Trigonal B5N4P from first principles

The starting structure is that of BN (F-43m), with 1/5 of the N replaced by P in one ordered arrangement.

How was it computed?
VASP relaxed the cell in PBE, with PBE PAW potentials (B, N, P), a 520 eV cutoff, Gaussian smearing of 0.1 eV. A copy was also relaxed with the machine-learned potential PET-MAD-S 1.6.

Computing times, on virtual CPUs of a shared server
Method | k-points | One run
PBE (VASP) | 13×13×13 | 3.3 min on 1 CPU
PET-MAD-S 1.6 | n/a | under 1 s on 1 CPU
One run is the wall time to compute the 10-atom cell from scratch, at fixed geometry with those k-points, plus any analysis of its bands, orbitals and charges, which differs between methods.

The density of states is a broadened average over interpolated bands, and can be 20% or more from the value at the Fermi level itself. The formation energy's elemental references include orthorhombic P.

What does the calculation predict?
Property | PBE | PET-MAD-S 1.6
Formation energy (eV/atom) | −0.706 | −0.844
Volume per atom (Å³) | 6.98 | 6.85
Bulk modulus (GPa) | n/a | 293
Density of states at E_F (states/eV per atom) | 0.07 | n/a

It has no band gap in PBE. The tight-binding model GFN1-xTB disagrees on the band gap, giving 0.95 eV.

What is known of its stability?
At 0 K, PET-MAD-S 1.6 finds no imaginary vibration at the zone centre.

Where are the atoms?
{"space_group": "R3m (No. 160, hexagonal axes)", "abc_angstrom": [2.681, 2.681, 33.618], "angles": [90, 90, 120], "sites": [["B", "3a", 0, 0, 0.9895], ["B", "3a", 0, 0, 0.4093], ["B", "3a", 0, 0, 0.8045], ["B", "3a", 0, 0, 0.1996], ["B", "3a", 0, 0, 0.5948], ["N", "3a", 0, 0, 0.7577], ["N", "3a", 0, 0, 0.153], ["N", "3a", 0, 0, 0.5482], ["N", "3a", 0, 0, 0.9432], ["P", "3a", 0, 0, 0.3501]]}